Relaxed structures from a DFT study of Pd on W's site in WSe2 (P63/mmc)

They can include metastable forms and reference structures, such as a clean host or a free molecule. Learned potentials proposed many of the starting structures, and made any amorphous part.

A periodic cell (PdSe76W37, charge +1, atomic moments summing to 0.9 μB), relaxed in r2SCAN+rVV10:
114
Lattice="-11.5501 -8.5737 0 -13.2001 5.7158 0 -6.6001 0 -13.1509" pbc="T T T"
Se -18.153 -4.571 -11.674
Se -21.448 -4.774 -11.551
Se -19.806 -1.834 -11.576
Se -16.47 -1.841 -11.574
Se -16.413 -7.678 -11.466
Se -24.723 -4.787 -11.532
Se -14.861 -4.811 -11.534
Se -26.345 -1.954 -11.531
Se -23.081 -1.903 -11.54
Se -13.186 -1.927 -11.533
Se -9.892 -1.921 -11.528
Se -24.742 0.94 -11.534
Se -14.82 0.946 -11.533
Se -11.546 0.915 -11.54
Se -21.439 0.969 -11.53
Se -18.143 0.972 -11.535
Se -19.781 3.826 -11.473
Se -16.453 3.769 -11.528
Se -8.216 0.984 -11.414
W -16.527 -3.751 -9.956
W -26.361 -3.853 -9.853
W -23.078 -3.813 -9.876
W -13.202 -3.836 -9.876
W -19.809 -3.742 -9.947
W -24.726 -0.963 -9.867
W -14.827 -0.957 -9.873
W -11.538 -0.978 -9.856
W -21.441 -0.935 -9.874
W -18.136 -0.942 -9.891
W -23.098 1.891 -9.858
W -16.473 1.878 -9.86
W -13.173 1.885 -9.861
W -9.969 1.91 -9.851
W -14.764 -6.734 -9.848
W -8.298 -0.992 -9.818
W -19.788 1.897 -9.849
W -18.045 4.699 -9.812
Pd -18.043 -7.193 -9.667
Se -18.155 -4.83 -8.379
Se -14.898 -4.782 -8.25
Se -11.558 -4.779 -8.201
Se -21.411 -4.745 -8.23
Se -9.926 -1.955 -8.164
Se -26.322 -1.947 -8.179
Se -23.073 -1.909 -8.205
Se -19.781 -1.898 -8.224
Se -16.495 -1.912 -8.226
Se -13.202 -1.938 -8.203
Se -21.444 0.946 -8.191
Se -18.134 0.934 -8.197
Se -14.823 0.926 -8.196
Se -11.562 0.917 -8.17
Se -16.417 3.73 -8.158
Se -19.782 3.786 -8.176
Se -13.152 3.788 -8.195
Se -16.291 -7.755 -8.08
Se -8.337 0.894 -8.14
Se -18.148 -6.669 -4.955
Se -19.799 -3.812 -4.953
Se -16.503 -3.81 -4.956
Se -13.202 -3.81 -4.953
Se -21.451 -0.953 -4.951
Se -18.151 -0.951 -4.952
Se -14.851 -0.951 -4.952
Se -8.25 -0.954 -4.95
Se -19.8 1.905 -4.95
Se -14.845 -6.667 -4.947
Se -11.549 -6.666 -4.948
Se -23.1 -3.81 -4.948
Se -9.901 -3.81 -4.95
Se -11.551 -0.951 -4.949
Se -4.947 -0.958 -4.946
Se -16.5 1.905 -4.947
Se -13.201 1.908 -4.946
Se -9.901 1.907 -4.948
Se -14.848 4.763 -4.945
W -13.197 -7.62 -3.285
W -21.449 -4.761 -3.286
W -18.149 -4.763 -3.29
W -14.852 -4.76 -3.29
W -11.551 -4.76 -3.285
W -8.25 -4.764 -3.288
W -23.1 -1.904 -3.286
W -19.799 -1.906 -3.289
W -16.501 -1.905 -3.29
W -13.202 -1.905 -3.289
W -9.9 -1.905 -3.288
W -6.6 -1.907 -3.286
W -18.15 0.953 -3.286
W -14.85 0.953 -3.286
W -11.551 0.955 -3.285
W -8.248 0.953 -3.289
W -4.948 0.952 -3.289
W -16.497 3.81 -3.282
W -13.199 3.812 -3.282
Se -14.848 -6.667 -1.625
Se -11.548 -6.664 -1.622
Se -23.098 -3.808 -1.621
Se -19.798 -3.81 -1.626
Se -16.501 -3.809 -1.627
Se -13.204 -3.808 -1.625
Se -9.898 -3.809 -1.624
Se -6.602 -3.812 -1.624
Se -21.449 -0.954 -1.624
Se -18.15 -0.953 -1.626
Se -14.852 -0.953 -1.626
Se -11.551 -0.953 -1.626
Se -8.25 -0.951 -1.626
Se -4.95 -0.952 -1.624
Se -16.5 1.904 -1.622
Se -13.2 1.907 -1.621
Se -9.898 1.906 -1.625
Se -6.598 1.905 -1.627
Se -14.849 4.767 -1.618

A periodic cell (PdSe76W37, charge -2), relaxed in r2SCAN+rVV10:
114
Lattice="-11.5501 -8.5737 0 -13.2001 5.7158 0 -6.6001 0 -13.1509" pbc="T T T"
Se -16.317 -7.655 -11.584
Se -26.33 -1.923 -11.566
Se -9.956 -1.943 -11.555
Se -11.602 0.939 -11.565
Se -8.41 0.925 -11.577
Se -16.439 3.77 -11.555
Se -24.726 -4.765 -11.514
Se -21.437 -4.718 -11.503
Se -14.849 -4.725 -11.501
Se -23.075 -1.889 -11.51
Se -19.781 -1.922 -11.492
Se -16.511 -1.924 -11.502
Se -13.217 -1.901 -11.513
Se -24.751 0.949 -11.514
Se -18.149 0.947 -11.513
Se -14.855 0.944 -11.52
Se -21.443 0.96 -11.525
Se -19.798 3.832 -11.524
Se -18.143 -4.886 -11.358
Pd -18.141 -7.314 -10.013
W -14.682 -6.629 -9.871
W -26.382 -3.812 -9.865
W -24.74 -0.965 -9.851
W -8.359 -0.966 -9.899
W -11.56 -0.949 -9.863
W -23.1 1.907 -9.859
W -19.799 1.919 -9.868
W -16.491 1.907 -9.858
W -13.2 1.887 -9.855
W -10.049 1.954 -9.868
W -18.038 4.749 -9.899
W -23.088 -3.794 -9.846
W -19.841 -3.787 -9.791
W -16.452 -3.777 -9.795
W -13.193 -3.8 -9.847
W -21.428 -0.924 -9.847
W -18.142 -0.949 -9.834
W -14.868 -0.942 -9.847
Se -16.434 -7.576 -8.296
Se -8.295 1.007 -8.304
Se -19.799 3.869 -8.256
Se -14.817 -4.754 -8.175
Se -11.537 -4.763 -8.191
Se -21.473 -4.747 -8.166
Se -26.352 -1.927 -8.16
Se -23.081 -1.885 -8.186
Se -19.798 -1.875 -8.162
Se -16.494 -1.88 -8.155
Se -13.203 -1.893 -8.192
Se -9.923 -1.91 -8.187
Se -11.585 0.937 -8.161
Se -21.437 0.98 -8.191
Se -18.156 0.977 -8.195
Se -14.853 0.957 -8.187
Se -16.471 3.806 -8.188
Se -13.194 3.808 -8.198
Se -18.144 -4.673 -8.087
Se -18.15 -6.667 -4.958
Se -19.8 -3.811 -4.959
Se -16.499 -3.812 -4.958
Se -18.15 -0.953 -4.953
Se -8.253 -0.952 -4.953
Se -4.95 -0.95 -4.955
Se -19.802 1.906 -4.952
Se -9.899 1.904 -4.952
Se -14.849 -6.667 -4.949
Se -11.55 -6.667 -4.944
Se -23.101 -3.808 -4.948
Se -13.198 -3.81 -4.947
Se -9.903 -3.811 -4.946
Se -21.452 -0.952 -4.948
Se -14.846 -0.954 -4.947
Se -11.551 -0.956 -4.945
Se -16.499 1.905 -4.95
Se -13.2 1.906 -4.948
Se -14.849 4.765 -4.947
W -13.2 -7.62 -3.281
W -21.448 -4.762 -3.287
W -18.149 -4.76 -3.293
W -14.85 -4.759 -3.283
W -11.55 -4.762 -3.278
W -8.251 -4.761 -3.284
W -23.1 -1.905 -3.28
W -19.8 -1.906 -3.288
W -16.499 -1.908 -3.288
W -13.198 -1.909 -3.279
W -9.899 -1.907 -3.281
W -6.6 -1.904 -3.289
W -18.151 0.954 -3.287
W -14.848 0.953 -3.284
W -11.55 0.952 -3.285
W -8.248 0.952 -3.288
W -4.952 0.954 -3.288
W -16.501 3.812 -3.287
W -13.2 3.81 -3.283
Se -14.853 -6.666 -1.622
Se -11.55 -6.668 -1.611
Se -23.098 -3.812 -1.618
Se -19.797 -3.811 -1.625
Se -16.502 -3.81 -1.62
Se -13.198 -3.813 -1.61
Se -9.902 -3.812 -1.611
Se -6.6 -3.809 -1.621
Se -21.446 -0.951 -1.62
Se -18.149 -0.952 -1.625
Se -14.851 -0.954 -1.62
Se -11.549 -0.953 -1.615
Se -8.248 -0.952 -1.621
Se -4.951 -0.952 -1.624
Se -16.501 1.905 -1.623
Se -13.199 1.905 -1.618
Se -9.897 1.904 -1.624
Se -6.6 1.909 -1.625
Se -14.852 4.762 -1.619

A periodic cell (PdSe76W37), relaxed in r2SCAN+rVV10:
114
Lattice="-11.5501 -8.5737 0 -13.2001 5.7158 0 -6.6001 0 -13.1509" pbc="T T T"
Se -16.345 -7.68 -11.614
Se -9.977 -1.933 -11.568
Se -8.423 0.904 -11.607
Se -11.6 0.962 -11.554
Se -16.451 3.781 -11.569
Se -24.733 -4.734 -11.524
Se -21.437 -4.707 -11.502
Se -14.896 -4.718 -11.498
Se -26.369 -1.898 -11.548
Se -23.102 -1.867 -11.522
Se -19.809 -1.872 -11.496
Se -16.522 -1.876 -11.498
Se -13.236 -1.885 -11.526
Se -24.786 0.971 -11.523
Se -21.469 0.982 -11.537
Se -18.163 0.975 -11.53
Se -14.858 0.974 -11.529
Se -19.814 3.835 -11.541
Se -18.168 -4.836 -11.316
Pd -18.156 -7.28 -10.028
W -14.765 -6.623 -9.873
W -26.401 -3.803 -9.871
W -8.369 -0.964 -9.91
W -24.76 -0.934 -9.858
W -21.469 -0.896 -9.854
W -14.861 -0.908 -9.853
W -11.575 -0.941 -9.871
W -23.127 1.923 -9.868
W -19.817 1.934 -9.878
W -16.506 1.927 -9.866
W -13.208 1.927 -9.864
W -10.016 1.966 -9.875
W -18.058 4.749 -9.91
W -23.096 -3.766 -9.85
W -13.228 -3.78 -9.85
W -19.819 -3.735 -9.782
W -16.521 -3.735 -9.781
W -18.162 -0.899 -9.837
Se -16.462 -7.605 -8.285
Se -8.308 0.981 -8.294
Se -19.815 3.873 -8.262
Se -21.475 -4.736 -8.172
Se -14.859 -4.744 -8.176
Se -11.57 -4.74 -8.195
Se -26.386 -1.905 -8.188
Se -23.109 -1.86 -8.185
Se -13.219 -1.875 -8.19
Se -9.941 -1.899 -8.194
Se -19.831 -1.809 -8.162
Se -16.5 -1.813 -8.159
Se -21.464 1.008 -8.197
Se -18.172 1.012 -8.192
Se -14.857 0.992 -8.193
Se -11.586 0.958 -8.188
Se -16.486 3.817 -8.192
Se -13.202 3.837 -8.199
Se -18.168 -4.583 -8.078
Se -18.148 -6.665 -4.952
Se -4.949 -0.951 -4.951
Se -14.847 -6.666 -4.945
Se -11.548 -6.667 -4.94
Se -23.098 -3.807 -4.943
Se -19.8 -3.807 -4.949
Se -16.495 -3.807 -4.948
Se -13.197 -3.809 -4.942
Se -9.901 -3.81 -4.942
Se -18.148 -0.952 -4.946
Se -14.845 -0.953 -4.942
Se -11.549 -0.953 -4.942
Se -8.251 -0.952 -4.949
Se -21.451 -0.95 -4.942
Se -19.801 1.907 -4.947
Se -16.498 1.905 -4.946
Se -13.198 1.906 -4.945
Se -9.898 1.905 -4.947
Se -14.848 4.765 -4.944
W -13.199 -7.62 -3.278
W -21.447 -4.763 -3.282
W -18.148 -4.76 -3.287
W -14.847 -4.759 -3.279
W -11.549 -4.762 -3.276
W -8.251 -4.759 -3.28
W -23.099 -1.904 -3.276
W -19.799 -1.904 -3.283
W -16.498 -1.904 -3.281
W -13.197 -1.906 -3.276
W -9.899 -1.905 -3.279
W -6.6 -1.903 -3.285
W -18.151 0.954 -3.283
W -14.848 0.953 -3.281
W -11.548 0.952 -3.281
W -8.247 0.953 -3.285
W -4.95 0.954 -3.286
W -16.501 3.811 -3.284
W -13.199 3.81 -3.282
Se -14.853 -6.666 -1.62
Se -11.549 -6.668 -1.61
Se -23.097 -3.814 -1.618
Se -19.796 -3.81 -1.62
Se -16.499 -3.809 -1.617
Se -13.196 -3.81 -1.609
Se -9.901 -3.809 -1.611
Se -6.599 -3.807 -1.618
Se -18.149 -0.95 -1.619
Se -14.848 -0.952 -1.615
Se -11.547 -0.952 -1.613
Se -8.247 -0.951 -1.619
Se -4.95 -0.951 -1.622
Se -21.445 -0.948 -1.618
Se -16.5 1.906 -1.62
Se -13.198 1.906 -1.617
Se -9.896 1.904 -1.62
Se -6.599 1.909 -1.622
Se -14.851 4.761 -1.619

A periodic cell (PdSe76W37), relaxed in r2SCAN+rVV10:
114
Lattice="-11.5501 -8.5737 0 -13.2001 5.7158 0 -6.6001 0 -13.1509" pbc="T T T"
Se -16.362 -7.729 -11.593
Se -9.975 -1.999 -11.567
Se -8.417 0.828 -11.592
Se -16.452 3.716 -11.568
Se -24.729 -4.8 -11.525
Se -21.435 -4.775 -11.507
Se -14.884 -4.78 -11.506
Se -26.374 -1.964 -11.545
Se -23.102 -1.931 -11.523
Se -19.808 -1.927 -11.501
Se -16.512 -1.93 -11.507
Se -13.23 -1.946 -11.526
Se -24.782 0.907 -11.522
Se -21.464 0.919 -11.535
Se -18.159 0.91 -11.53
Se -14.849 0.912 -11.53
Se -11.591 0.895 -11.55
Se -19.811 3.772 -11.527
Se -18.161 -4.867 -11.355
Pd -18.168 -7.384 -9.987
W -14.761 -6.672 -9.872
W -26.403 -3.872 -9.871
W -23.092 -3.831 -9.853
W -13.225 -3.842 -9.853
W -24.761 -0.998 -9.859
W -21.469 -0.959 -9.855
W -14.859 -0.973 -9.855
W -11.57 -1.011 -9.869
W -8.379 -1.039 -9.899
W -23.124 1.86 -9.867
W -19.812 1.863 -9.875
W -16.502 1.859 -9.866
W -13.206 1.864 -9.864
W -10.011 1.9 -9.872
W -18.046 4.688 -9.901
W -19.808 -3.804 -9.799
W -16.512 -3.799 -9.8
W -18.157 -0.966 -9.842
Se -16.448 -7.678 -8.264
Se -8.331 0.888 -8.267
Se -19.811 3.8 -8.259
Se -21.465 -4.797 -8.179
Se -14.855 -4.8 -8.181
Se -11.568 -4.805 -8.198
Se -26.386 -1.97 -8.19
Se -9.948 -1.974 -8.187
Se -23.106 -1.926 -8.189
Se -19.825 -1.878 -8.169
Se -16.495 -1.881 -8.164
Se -13.216 -1.938 -8.192
Se -21.459 0.938 -8.197
Se -18.164 0.939 -8.194
Se -14.848 0.926 -8.193
Se -11.582 0.893 -8.189
Se -16.478 3.743 -8.189
Se -13.195 3.772 -8.2
Se -18.16 -4.672 -8.116
Se -18.147 -6.665 -4.956
Se -19.799 -3.807 -4.954
Se -16.497 -3.807 -4.952
Se -18.149 -0.952 -4.951
Se -8.251 -0.953 -4.953
Se -4.949 -0.952 -4.953
Se -19.802 1.907 -4.952
Se -9.898 1.905 -4.951
Se -14.846 -6.666 -4.947
Se -11.55 -6.667 -4.945
Se -23.099 -3.807 -4.948
Se -13.199 -3.809 -4.947
Se -9.902 -3.811 -4.946
Se -21.452 -0.951 -4.947
Se -14.846 -0.953 -4.947
Se -11.55 -0.953 -4.947
Se -16.499 1.905 -4.95
Se -13.199 1.906 -4.95
Se -14.849 4.765 -4.948
W -13.197 -7.62 -3.282
W -21.446 -4.761 -3.289
W -18.147 -4.758 -3.292
W -14.847 -4.758 -3.284
W -11.549 -4.762 -3.281
W -8.249 -4.759 -3.286
W -23.098 -1.903 -3.282
W -19.798 -1.903 -3.288
W -16.497 -1.904 -3.287
W -13.197 -1.905 -3.283
W -9.897 -1.903 -3.285
W -6.599 -1.903 -3.29
W -18.15 0.955 -3.289
W -14.846 0.954 -3.286
W -11.548 0.954 -3.286
W -8.245 0.954 -3.291
W -4.949 0.955 -3.29
W -16.499 3.812 -3.288
W -13.198 3.811 -3.287
Se -14.852 -6.666 -1.625
Se -11.549 -6.667 -1.616
Se -23.097 -3.814 -1.624
Se -19.797 -3.809 -1.627
Se -16.5 -3.808 -1.624
Se -13.197 -3.81 -1.616
Se -9.9 -3.809 -1.619
Se -6.6 -3.808 -1.624
Se -18.149 -0.951 -1.625
Se -14.849 -0.952 -1.622
Se -11.547 -0.951 -1.621
Se -8.247 -0.95 -1.625
Se -4.951 -0.952 -1.627
Se -21.446 -0.95 -1.624
Se -16.501 1.904 -1.626
Se -13.198 1.906 -1.623
Se -9.895 1.905 -1.628
Se -6.598 1.908 -1.628
Se -14.851 4.76 -1.623

A periodic cell (PdSe36W17), relaxed in r2SCAN+rVV10:
54
Lattice="9.9001 0 0 4.95 8.5737 0 0 0 13.1509" pbc="T T T"
Se 8.293 6.7 1.522
Se 1.718 0.853 1.634
Se 4.98 0.95 1.61
Se 6.604 3.799 1.631
Se 9.851 3.938 1.63
Se 4.942 6.662 1.624
Se 11.556 6.698 1.605
Se 8.274 0.954 1.681
Se 3.279 3.8 1.652
W 3.342 1.837 3.284
W 6.57 1.901 3.295
Pd 10.426 2.215 3.277
W 4.956 4.76 3.288
W 11.511 4.841 3.285
W 8.147 4.924 3.287
W 6.676 7.449 3.285
W 9.891 7.619 3.287
W 13.188 7.579 3.289
Se 1.707 0.856 4.928
Se 8.253 0.945 4.921
Se 3.277 3.798 4.918
Se 6.604 3.803 4.948
Se 9.851 3.93 4.935
Se 4.971 0.948 4.968
Se 4.944 6.662 4.95
Se 11.554 6.694 4.969
Se 8.291 6.701 5.05
Se 3.301 1.905 8.201
Se 6.604 1.904 8.198
Se 9.902 1.905 8.201
Se 4.949 4.761 8.204
Se 8.25 4.762 8.204
Se 11.552 4.764 8.2
Se 6.6 7.622 8.206
Se 9.905 7.625 8.206
Se 13.201 7.625 8.199
W 1.658 0.96 9.864
W 4.96 0.964 9.862
W 8.258 0.959 9.862
W 3.305 3.815 9.863
W 6.607 3.813 9.863
W 9.909 3.817 9.861
W 4.954 6.675 9.862
W 8.258 6.675 9.862
W 11.563 6.674 9.862
Se 3.302 1.905 11.525
Se 6.605 1.903 11.526
Se 9.901 1.906 11.524
Se 4.949 4.761 11.522
Se 8.251 4.762 11.519
Se 11.552 4.763 11.524
Se 6.599 7.621 11.521
Se 9.906 7.623 11.519
Se 13.202 7.624 11.526

A periodic cell (PdSe76W37), relaxed in r2SCAN+rVV10:
114
Lattice="-11.5501 -8.5737 0 -13.2001 5.7158 0 -6.6001 0 -13.1509" pbc="T T T"
Se -26.348 -1.925 -11.55
Se -16.487 -1.841 -11.554
Se -16.417 -7.69 -11.534
Se -24.744 -4.775 -11.53
Se -21.449 -4.783 -11.521
Se -14.866 -4.768 -11.507
Se -18.16 -4.633 -11.542
Se -23.091 -1.918 -11.527
Se -19.8 -1.864 -11.541
Se -13.207 -1.913 -11.529
Se -9.928 -1.929 -11.533
Se -24.762 0.944 -11.532
Se -21.469 0.949 -11.529
Se -11.576 0.94 -11.527
Se -8.26 0.933 -11.474
Se -18.163 0.971 -11.523
Se -14.855 0.958 -11.531
Se -19.824 3.804 -11.527
Se -16.477 3.797 -11.548
W -14.773 -6.739 -9.869
Pd -17.601 -6.336 -9.88
W -26.387 -3.815 -9.864
W -23.098 -3.826 -9.862
W -13.204 -3.815 -9.864
W -19.865 -3.741 -9.864
W -16.52 -3.694 -9.867
W -24.738 -0.959 -9.864
W -21.45 -0.95 -9.863
W -11.567 -0.965 -9.86
W -8.291 -0.991 -9.854
W -18.14 -0.935 -9.863
W -14.848 -0.942 -9.863
W -23.124 1.891 -9.862
W -19.826 1.911 -9.861
W -16.497 1.916 -9.863
W -13.216 1.898 -9.862
W -9.929 1.872 -9.854
W -18.141 4.654 -9.865
Se -16.429 -7.685 -8.212
Se -21.45 -4.777 -8.2
Se -14.868 -4.771 -8.227
Se -11.564 -4.773 -8.195
Se -18.162 -4.648 -8.201
Se -26.353 -1.923 -8.18
Se -23.092 -1.917 -8.199
Se -19.799 -1.865 -8.186
Se -13.209 -1.916 -8.196
Se -9.932 -1.934 -8.186
Se -16.488 -1.847 -8.175
Se -21.469 0.948 -8.195
Se -11.583 0.939 -8.191
Se -8.282 0.92 -8.218
Se -18.161 0.97 -8.203
Se -14.856 0.957 -8.194
Se -19.818 3.802 -8.194
Se -16.477 3.8 -8.18
Se -13.196 3.8 -8.196
Se -18.149 -6.669 -4.957
Se -14.848 -6.67 -4.951
Se -19.8 -3.81 -4.953
Se -16.498 -3.811 -4.953
Se -13.199 -3.813 -4.951
Se -18.15 -0.952 -4.951
Se -14.849 -0.952 -4.951
Se -11.549 -0.953 -4.954
Se -8.25 -0.952 -4.957
Se -13.201 1.907 -4.951
Se -9.9 1.904 -4.959
Se -11.55 -6.669 -4.946
Se -23.102 -3.81 -4.949
Se -9.9 -3.811 -4.95
Se -21.452 -0.952 -4.949
Se -4.95 -0.953 -4.95
Se -19.801 1.906 -4.95
Se -16.501 1.907 -4.949
Se -14.851 4.765 -4.947
W -13.2 -7.621 -3.282
W -21.451 -4.765 -3.29
W -18.149 -4.765 -3.291
W -14.849 -4.765 -3.288
W -11.549 -4.764 -3.285
W -8.25 -4.764 -3.286
W -23.1 -1.905 -3.284
W -19.8 -1.905 -3.288
W -16.499 -1.906 -3.289
W -13.2 -1.906 -3.289
W -9.898 -1.905 -3.29
W -6.601 -1.904 -3.287
W -18.15 0.954 -3.287
W -14.851 0.953 -3.287
W -11.549 0.954 -3.29
W -8.251 0.953 -3.294
W -4.949 0.954 -3.288
W -16.499 3.812 -3.284
W -13.201 3.811 -3.286
Se -14.85 -6.669 -1.62
Se -11.55 -6.668 -1.617
Se -23.1 -3.813 -1.623
Se -19.8 -3.812 -1.628
Se -16.5 -3.813 -1.626
Se -13.201 -3.81 -1.624
Se -9.899 -3.808 -1.623
Se -6.6 -3.81 -1.623
Se -21.448 -0.953 -1.621
Se -18.149 -0.953 -1.625
Se -14.85 -0.954 -1.625
Se -11.549 -0.952 -1.627
Se -4.95 -0.951 -1.623
Se -8.25 -0.95 -1.627
Se -16.5 1.906 -1.623
Se -13.2 1.905 -1.625
Se -9.9 1.905 -1.628
Se -6.601 1.905 -1.627
Se -14.85 4.765 -1.617

A periodic cell (PdSe36W17, charge -3, atomic moments summing to 0.8 μB), relaxed in r2SCAN+rVV10:
54
Lattice="9.9001 0 0 4.95 8.5737 0 0 0 13.1509" pbc="T T T"
Se 4.98 0.918 1.524
Se 9.885 3.913 1.538
Se 6.568 3.849 1.601
Se 8.275 6.698 1.587
Se 11.547 6.717 1.556
Se 1.741 0.976 1.708
Se 8.197 1.012 1.722
Se 3.275 3.809 1.651
Se 4.962 6.721 1.667
W 8.221 4.809 3.232
W 11.519 4.876 3.243
W 3.479 1.872 3.307
W 6.436 1.952 3.302
W 4.942 4.785 3.285
W 6.725 7.585 3.319
W 9.928 7.626 3.285
W 13.091 7.578 3.313
Pd 9.909 1.238 3.428
Se 9.898 3.717 4.786
Se 3.256 3.828 4.908
Se 6.6 3.866 4.942
Se 4.959 6.689 4.949
Se 1.839 0.895 5.012
Se 8.098 0.943 4.982
Se 8.314 6.618 4.974
Se 11.515 6.647 5.007
Se 4.981 0.904 5.073
Se 3.29 1.908 8.207
Se 6.586 1.905 8.209
Se 9.889 1.909 8.203
Se 4.936 4.763 8.198
Se 8.236 4.757 8.196
Se 11.53 4.758 8.196
Se 6.585 7.61 8.205
Se 9.887 7.616 8.209
Se 13.185 7.621 8.203
W 1.645 0.951 9.868
W 4.939 0.956 9.875
W 8.242 0.96 9.871
W 3.287 3.819 9.871
W 6.589 3.814 9.872
W 9.885 3.822 9.876
W 4.937 6.667 9.872
W 8.237 6.659 9.873
W 11.542 6.66 9.873
Se 3.285 1.907 11.539
Se 6.588 1.904 11.543
Se 9.891 1.905 11.538
Se 4.934 4.764 11.547
Se 11.533 4.76 11.549
Se 6.585 7.618 11.538
Se 9.888 7.614 11.538
Se 13.186 7.623 11.538
Se 8.232 4.759 11.55

A periodic cell (PdSe76W37, charge -3, atomic moments summing to 0.9 μB), relaxed in r2SCAN+rVV10:
114
Lattice="-11.5501 -8.5737 0 -13.2001 5.7158 0 -6.6001 0 -13.1509" pbc="T T T"
Se -18.141 -4.639 -11.602
Se -26.339 -1.925 -11.58
Se -19.795 -1.84 -11.563
Se -16.494 -1.84 -11.578
Se -11.587 0.938 -11.573
Se -16.416 -7.583 -11.453
Se -24.725 -4.758 -11.529
Se -14.853 -4.754 -11.527
Se -21.435 -4.746 -11.537
Se -23.073 -1.882 -11.538
Se -13.211 -1.894 -11.538
Se -9.935 -1.91 -11.546
Se -24.75 0.956 -11.535
Se -21.443 0.993 -11.537
Se -18.148 0.999 -11.534
Se -14.846 0.973 -11.54
Se -8.316 0.987 -11.456
Se -16.452 3.813 -11.55
Se -19.796 3.865 -11.487
W -14.674 -6.664 -9.861
W -26.371 -3.796 -9.866
W -23.07 -3.791 -9.879
W -13.206 -3.799 -9.879
W -19.814 -3.73 -9.911
W -16.478 -3.707 -9.911
W -24.74 -0.966 -9.875
W -21.428 -0.904 -9.877
W -18.137 -0.918 -9.886
W -14.868 -0.925 -9.88
W -11.569 -0.941 -9.867
W -23.11 1.916 -9.869
W -19.801 1.937 -9.864
W -16.48 1.93 -9.872
W -13.192 1.891 -9.873
W -10.052 1.926 -9.859
Pd -18.144 -7.347 -9.77
W -8.354 -0.99 -9.842
W -18.035 4.724 -9.842
Se -18.135 -4.766 -8.316
Se -16.336 -7.638 -8.17
Se -11.559 -4.763 -8.214
Se -21.413 -4.724 -8.231
Se -14.874 -4.732 -8.243
Se -26.323 -1.922 -8.155
Se -23.069 -1.885 -8.216
Se -19.78 -1.873 -8.217
Se -16.506 -1.873 -8.203
Se -13.222 -1.9 -8.213
Se -9.958 -1.931 -8.176
Se -11.603 0.938 -8.16
Se -8.4 0.934 -8.167
Se -21.446 0.979 -8.202
Se -18.144 0.978 -8.213
Se -14.846 0.961 -8.207
Se -19.795 3.841 -8.211
Se -16.43 3.791 -8.172
Se -13.162 3.816 -8.215
Se -18.149 -6.668 -4.973
Se -14.846 -6.667 -4.961
Se -11.549 -6.664 -4.955
Se -23.102 -3.808 -4.96
Se -19.799 -3.812 -4.974
Se -16.502 -3.813 -4.976
Se -13.199 -3.81 -4.962
Se -9.903 -3.812 -4.956
Se -21.453 -0.953 -4.961
Se -18.152 -0.953 -4.967
Se -14.847 -0.953 -4.96
Se -11.551 -0.956 -4.958
Se -8.252 -0.956 -4.964
Se -4.947 -0.953 -4.966
Se -19.803 1.905 -4.963
Se -16.499 1.906 -4.961
Se -13.2 1.909 -4.959
Se -9.902 1.907 -4.965
Se -14.847 4.764 -4.957
W -13.197 -7.619 -3.293
W -21.448 -4.76 -3.298
W -18.148 -4.759 -3.307
W -14.85 -4.758 -3.299
W -11.551 -4.759 -3.288
W -8.25 -4.764 -3.296
W -23.099 -1.904 -3.292
W -19.8 -1.907 -3.301
W -16.501 -1.91 -3.304
W -13.199 -1.909 -3.293
W -9.898 -1.906 -3.293
W -6.597 -1.904 -3.299
W -18.15 0.954 -3.299
W -14.848 0.956 -3.295
W -11.551 0.954 -3.297
W -8.248 0.952 -3.304
W -4.949 0.953 -3.302
W -16.498 3.812 -3.296
W -13.199 3.812 -3.291
Se -14.852 -6.666 -1.633
Se -11.549 -6.666 -1.623
Se -23.097 -3.81 -1.627
Se -19.797 -3.813 -1.637
Se -16.503 -3.81 -1.634
Se -13.202 -3.812 -1.623
Se -9.9 -3.811 -1.623
Se -6.6 -3.81 -1.632
Se -21.447 -0.955 -1.629
Se -18.149 -0.954 -1.638
Se -14.854 -0.955 -1.636
Se -11.55 -0.952 -1.629
Se -8.246 -0.951 -1.634
Se -4.95 -0.951 -1.633
Se -16.501 1.905 -1.633
Se -13.198 1.905 -1.627
Se -9.897 1.905 -1.637
Se -6.6 1.908 -1.641
Se -14.851 4.766 -1.627
